Relaxed structures: Pb3CdSn2Te6

One point defect at a time was put into Pb3CdSn2Te6: Sn vacancy (site 1 of 2); Sn vacancy (site 2 of 2); Te vacancy (next to 2 Cd, 2 Pb and 2 Sn). The perfect cell has 24 atoms. Its lattice was held, and the atoms relaxed.

A neutral Sn vacancy (site 1 of 2) in Pb3CdSn2Te6 (Pm), 24-atom cell, relaxed in PBEsol:
23
Lattice="6.3371 6.3405 -0.0001 -6.3371 6.3405 -0.0001 0 -3.1704 9.4536" pbc="T T T"
Sn -3.169 6.398 0
Te -3.169 6.291 3.029
Pb -0.016 -0.014 3.115
Pb -3.169 3.124 3.108
Pb 0.016 6.327 3.115
Te -0.01 3.148 3.176
Te 0.01 9.488 3.176
Pb 3.169 3.136 3.315
Te 3.169 6.298 3.523
Te 0.117 -0.018 6.254
Sn 0.021 3.189 6.317
Te -3.169 3.298 6.279
Te -0.117 6.322 6.254
Cd 3.169 6.355 6.34
Sn -0.021 9.529 6.317
Te 3.169 3.061 6.427
Cd -3.169 6.377 6.487
Te -3.169 0.167 9.192
Te -6.21 3.18 9.337
Te -0.127 3.18 9.337
Pb 0.015 0.018 9.438
Te -3.169 6.233 9.414
Pb -0.015 6.358 9.438

A neutral Sn vacancy (site 1 of 2) in Pb3CdSn2Te6 (Pm), 24-atom cell, relaxed in r2SCAN:
23
Lattice="6.4276 6.436 -0.0007 -6.4276 6.436 -0.0007 0 -3.219 9.5864" pbc="T T T"
Te -3.214 9.386 0.028
Te -3.214 6.302 2.923
Pb -0.006 -0.037 3.187
Pb -3.214 3.148 3.155
Te -0.01 3.133 3.181
Pb 0.006 6.399 3.186
Te 0.01 9.569 3.18
Pb 3.214 3.172 3.461
Te 3.214 6.31 3.574
Te 0.313 -0.069 6.31
Te -3.214 3.219 6.326
Te -0.313 6.367 6.31
Sn -0.014 3.349 6.411
Cd 3.214 6.746 6.375
Sn 0.014 9.785 6.41
Te 3.214 3.277 6.57
Cd -3.214 6.838 6.813
Te -3.214 0.147 9.243
Te -6.228 3.176 9.435
Te -0.199 3.176 9.435
Pb 0.013 -0.021 9.578
Sn -3.214 3.173 9.568
Pb -0.013 6.415 9.577

A neutral Sn vacancy (site 2 of 2) in Pb3CdSn2Te6 (Pm), 24-atom cell, relaxed in PBEsol:
23
Lattice="6.3371 6.3405 -0.0001 -6.3371 6.3405 -0.0001 0 -3.1704 9.4536" pbc="T T T"
Pb 0 9.521 0.161
Pb 0 -0.009 3.017
Pb -3.192 3.169 3.142
Pb 3.192 3.169 3.142
Pb 0 6.369 3.231
Te 0 3.175 3.263
Te -3.17 6.34 3.255
Te 3.17 6.34 3.255
Te 0 9.522 3.333
Te 0 0.2 6.307
Te -2.993 3.17 6.35
Sn 0 3.173 6.321
Te 2.993 3.17 6.35
Te 0 6.143 6.341
Cd -3.168 6.326 6.257
Cd 3.168 6.326 6.257
Te -3.166 6.347 9.307
Te 3.166 6.347 9.307
Te 0 9.508 9.298
Pb 0 -0.021 9.411
Sn -3.187 3.163 9.385
Te 0 3.171 9.408
Sn 3.187 3.163 9.385

A neutral Sn vacancy (site 2 of 2) in Pb3CdSn2Te6 (Pm), 24-atom cell, relaxed in r2SCAN:
23
Lattice="6.4276 6.436 -0.0007 -6.4276 6.436 -0.0007 0 -3.219 9.5864" pbc="T T T"
Pb 0 9.67 0.138
Pb 0 -0.019 3.078
Pb -3.247 3.22 3.173
Pb 3.247 3.22 3.173
Pb 0 6.457 3.282
Te 0 9.651 3.321
Te 0 3.209 3.372
Te -3.217 6.436 3.365
Te 3.217 6.436 3.365
Cd -3.212 6.413 6.34
Cd 3.212 6.413 6.34
Te 0 0.244 6.443
Te -3.006 3.218 6.444
Sn 0 3.222 6.416
Te 3.006 3.218 6.444
Te 0 6.193 6.405
Sn -3.241 3.219 9.45
Sn 3.241 3.219 9.45
Te -3.212 6.441 9.428
Te 3.212 6.441 9.428
Pb 0 -0.013 9.538
Te 0 3.227 9.501
Te 0 9.661 9.474

A neutral Te vacancy (next to 2 Cd, 2 Pb and 2 Sn) in Pb3CdSn2Te6 (Pm), 24-atom cell, relaxed in PBEsol:
23
Lattice="6.3371 6.3405 -0.0001 -6.3371 6.3405 -0.0001 0 -3.1704 9.4536" pbc="T T T"
Pb 0 3.148 0.071
Te 0 6.322 0.251
Te 0 9.535 2.889
Pb 0 0.021 3.095
Pb -3.176 3.18 3.113
Pb 3.176 3.18 3.113
Te 0 3.216 3.33
Te -3.166 6.352 3.298
Te 3.166 6.352 3.298
Pb 0 6.398 3.453
Sn 0 9.532 6.199
Te 0 -0.006 6.317
Cd -3.323 6.345 6.282
Cd 3.323 6.345 6.282
Te -3.168 3.169 6.353
Sn 0 3.154 6.43
Te 3.168 3.169 6.353
Pb 0 6.281 9.115
Te -3.168 6.326 9.292
Te 3.168 6.326 9.292
Te 0 9.465 9.312
Sn -3.164 3.159 9.448
Sn 3.164 3.159 9.448

A neutral Te vacancy (next to 2 Cd, 2 Pb and 2 Sn) in Pb3CdSn2Te6 (Pm), 24-atom cell, relaxed in r2SCAN:
23
Lattice="6.4276 6.436 -0.0007 -6.4276 6.436 -0.0007 0 -3.219 9.5864" pbc="T T T"
Pb 0 3.198 0.048
Te 0 6.409 0.215
Te 0 9.676 2.954
Pb 0 -0.001 3.157
Pb -3.227 3.221 3.15
Pb 3.227 3.221 3.15
Te 0 3.248 3.364
Te -3.212 6.441 3.387
Te 3.212 6.441 3.387
Pb 0 6.467 3.377
Te 0 -0.003 6.416
Sn 0 3.233 6.448
Cd -3.39 6.454 6.374
Cd 3.39 6.454 6.374
Sn 0 9.707 6.36
Te -3.211 3.215 6.461
Te 3.211 3.215 6.461
Pb 0 6.379 9.322
Te -3.215 6.413 9.429
Te 3.215 6.413 9.429
Sn -3.208 3.21 9.532
Sn 3.208 3.21 9.532
Te 0 9.612 9.462
